Relaxed structures: Sn3S4Se2

Biaxial strain was applied to a sheet of Sn3S4Se2 in its plane. Positive strain is tensile. Only the atoms relaxed in the strained cells.

A sheet of Sn3S4Se2, +0.5% biaxial strain in its plane, relaxed in PBEsol (VASP):
9
Lattice="9.8312 0.0012 0 -0.7036 3.6511 0 0 0 16.1159" pbc="T T F"
S 2.111 0.407 6.549
S 8.431 1.625 6.511
S 4.902 2.838 6.53
Sn 6.335 1.221 7.969
Sn 2.81 2.435 8.005
Sn 9.11 3.649 7.977
S 7.024 3.247 9.415
Se 4.245 0.818 9.607
Se 0.67 2.022 9.6

A sheet of Sn3S4Se2, +1% biaxial strain in its plane, relaxed in PBEsol (VASP):
9
Lattice="9.8802 0.0012 0 -0.7071 3.6692 0 0 0 16.1159" pbc="T T F"
S 8.473 1.633 6.518
S 4.928 2.852 6.536
S 2.121 0.409 6.555
Sn 6.367 1.227 7.97
Sn 2.824 2.447 8.003
Sn 9.155 3.667 7.978
S 7.059 3.263 9.409
Se 4.266 0.822 9.6
Se 0.674 2.033 9.593

A sheet of Sn3S4Se2, +1.5% biaxial strain in its plane, relaxed in PBEsol (VASP):
9
Lattice="9.9291 0.0012 0 -0.7106 3.6874 0 0 0 16.1159" pbc="T T F"
S 8.515 1.641 6.525
S 4.953 2.867 6.542
S 2.131 0.411 6.561
Sn 6.399 1.233 7.97
Sn 2.838 2.459 8.001
Sn 9.199 3.685 7.979
S 7.093 3.279 9.403
Se 4.286 0.826 9.592
Se 0.678 2.043 9.586
